Computed properties of W4S7Te (P3m1)

The starting structure is that of WS2 (P6_3/mmc), with 1/8 of the S replaced by Te in one ordered arrangement.

Structure relaxed by PBE+D3(BJ) in the program VASP. Also run on that structure: the hybrid HSE06@PBE (GPAW). Relaxed separately: the machine-learned potential PET-OMAD-S+D3(BJ).

Computing times, on virtual CPUs of a shared server
Method | k-points | One run
PBE+D3(BJ) (VASP) | 10×10×1 | not given
GLLB-SC (GPAW) | 10×10×1 | 3.3 min on 2 CPUs
HSE06@PBE (GPAW) | 5×5×1 | 1.6 min on 4 CPUs
PET-OMAD-S+D3(BJ) | n/a | under 1 s on 1 CPU
One run is the wall time to compute the 12-atom cell from scratch, at fixed geometry with those k-points, plus any analysis of its bands, orbitals and charges, which differs between methods.

Spin-orbit coupling is left out of the properties listed below, though the crystal holds Te and W. The formation energy's elemental references include the S8 molecule. A review of the runs doubts the band gap from HSE06@PBE (GPAW), as the step to a band edge, which was taken from another method's bands, may not hold here.

The crystal is trigonal (P3m1). Its primitive cell in fractional coordinates:
a, b, c = 3.193, 3.193, 24.67 Å; α, β, γ = 90°, 90°, 120°
S 0.3333 0.6667 0.3133
S 0.6667 0.3333 0.0685
S 0.3333 0.6667 0.4398
S 0.6667 0.3333 0.1951
S 0.3333 0.6667 0.8022
S 0.6667 0.3333 0.558
S 0.6667 0.3333 0.6845
Te 0.3333 0.6667 0.9447
W 0.3333 0.6667 0.1318
W 0.6667 0.3333 0.3765
W 0.3333 0.6667 0.6212
W 0.6667 0.3333 0.8644

Property | PBE+D3(BJ) | HSE06@PBE | PET-OMAD-S+D3(BJ)
Band gap (eV) | 0.35 | 0.90 | n/a
Formation energy (eV/atom) | −0.805 | n/a | −0.876
Volume per atom (Å³) | 18.16 | n/a | 17.26
Bulk modulus (GPa) | n/a | n/a | 80

In PBE+D3(BJ) the gap is indirect; the valence edge is mainly W d and S p; the conduction edge is mainly W d.

At 0 K, PET-OMAD-S+D3(BJ) finds no imaginary vibration in a supercell of 48 atoms.